Computed properties of Mo3ReS5Te3 (Cm)

The starting structure is that of MoS2 (R3m), with 3/8 of the S replaced by Te and 1/4 of the Mo replaced by Re in one ordered arrangement.

Method
The geometry is from PBE+D3(BJ) (GPAW, 500 eV cutoff) under symmetry constraints.

Computing times, on virtual CPUs of a shared server
Method | k-points | One run
PBE+D3(BJ) (GPAW) | 9×9×9 | 14 min on 8 CPUs
One run is the wall time to compute the 12-atom cell from scratch, at fixed geometry with those k-points, plus any analysis of its bands, orbitals and charges, which differs between methods.

The density of states is a broadened average over interpolated bands, and can be 20% or more from the value at the Fermi level itself. The orbitals' densities at the program's own Fermi level add up to more than the PBE+D3(BJ) density of states. Two such values in three are over 10% too low, and some by half. The formation energy's elemental references include the S8 molecule.

Properties
Method | Formation energy (eV/atom) | Volume per atom (Å³) | Density of states within 0.4 eV of E_F (states/eV per atom)
PBE+D3(BJ) | −0.583 | 19.55 | 0.32

It has no band gap in PBE+D3(BJ), and the states at the Fermi level are mainly Mo d and Re d.

Structure
The crystal is monoclinic, Cm (No. 8), with a = 15.849 Å, b = 3.252 Å, c = 11.246 Å, β = 125.9°. Its sites are S 2a (0.8751, 0, 0.7316), 2a (0.8789, 0, 0.2318), 2a (0.3680, 0, 0.4736), 2a (0.6115, 0, 0.6759), 2a (0.3755, 0, 0.9793); Mo 2a (0.9935, 0, 0.9954), 2a (0.9899, 0, 0.4990), 2a (0.4893, 0, 0.7365); Te 2a (0.1431, 0, 0.9445), 2a (0.1423, 0, 0.4586), 2a (0.6459, 0, 0.2047); Re 2a (0.4912, 0, 0.2389).